Relaxed structures: VWN2

A uniaxial stress strained VWN2 along [001]. Positive strain is tensile. Indices refer to the conventional cell of the ordered crystal (Imm2). On the hexagonal axes of the simpler crystal in which V and W aren't told apart, [001] is of the type <10-10>. The atoms and the rest of the lattice relaxed, so that the only stress is the imposed one.

VWN2 (Imm2), +0.8% uniaxial strain along [001], relaxed in PBE (VASP):
{"group": "Imm2", "cell": {"a": 2.824, "b": 5.515, "c": 4.919}, "sites": [["N", "4d", 0, 0.2496, 0.333], ["V", "2a", 0, 0, 0.0022], ["W", "2b", 0, 0.5, 0.9985]]}

VWN2 (Imm2), +1.6% uniaxial strain along [001], relaxed in PBE (VASP):
{"group": "Imm2", "cell": {"a": 2.82, "b": 5.508, "c": 4.958}, "sites": [["N", "4d", 0, 0.2496, 0.3329], ["V", "2a", 0, 0, 0.0024], ["W", "2b", 0, 0.5, 0.9986]]}

VWN2 (Imm2), +2.4% uniaxial strain along [001], relaxed in PBE (VASP):
{"group": "Imm2", "cell": {"a": 2.816, "b": 5.5, "c": 4.997}, "sites": [["N", "4d", 0, 0.2497, 0.3328], ["V", "2a", 0, 0, 0.0025], ["W", "2b", 0, 0.5, 0.9986]]}

VWN2 (Imm2), +2.4% uniaxial strain along [001], other dimensions held, relaxed in PBE (VASP):
{"group": "Imm2", "cell": {"a": 2.829, "b": 5.523, "c": 4.997}, "sites": [["N", "4d", 0, 0.2493, 0.3328], ["V", "2a", 0, 0, 0.0026], ["W", "2b", 0, 0.5, 0.9985]]}
